Relaxed structures: MgCdC2O6

Biaxial strain was applied to MgCdC2O6 in the (0001) plane. Positive strain is tensile. The atoms and the rest of the lattice relaxed, so that the only stress is the imposed one.

MgCdC2O6 (R-3), -0.5% biaxial strain in the (0001) plane, relaxed in PBE (VASP):
{"group": "R-3", "cell": {"a": 4.822, "c": 15.939}, "sites": [["C", "6c", 0, 0, 0.2444], ["Cd", "3a", 0, 0, 0], ["Mg", "3b", 0, 0, 0.5], ["O", "18f", 0.029, 0.2824, 0.2449]]}

MgCdC2O6 (R-3), -1% biaxial strain in the (0001) plane, relaxed in PBE (VASP):
{"group": "R-3", "cell": {"a": 4.797, "c": 16.029}, "sites": [["C", "6c", 0, 0, 0.2444], ["Cd", "3a", 0, 0, 0], ["Mg", "3b", 0, 0, 0.5], ["O", "18f", 0.0286, 0.7452, 0.2448]]}

MgCdC2O6 (R-3), -1.5% biaxial strain in the (0001) plane, relaxed in PBE (VASP):
{"group": "R-3", "cell": {"a": 4.773, "c": 16.122}, "sites": [["C", "6c", 0, 0, 0.2443], ["Cd", "3a", 0, 0, 0], ["Mg", "3b", 0, 0, 0.5], ["O", "18f", 0.0281, 0.2844, 0.2447]]}

MgCdC2O6 (R-3), -1.5% biaxial strain in the (0001) plane, other dimensions held, relaxed in PBE (VASP):
{"group": "R-3", "cell": {"a": 4.773, "c": 15.852}, "sites": [["C", "6c", 0, 0, 0.2444], ["Cd", "3a", 0, 0, 0], ["Mg", "3b", 0, 0, 0.5], ["O", "18f", 0.0291, 0.2846, 0.2449]]}
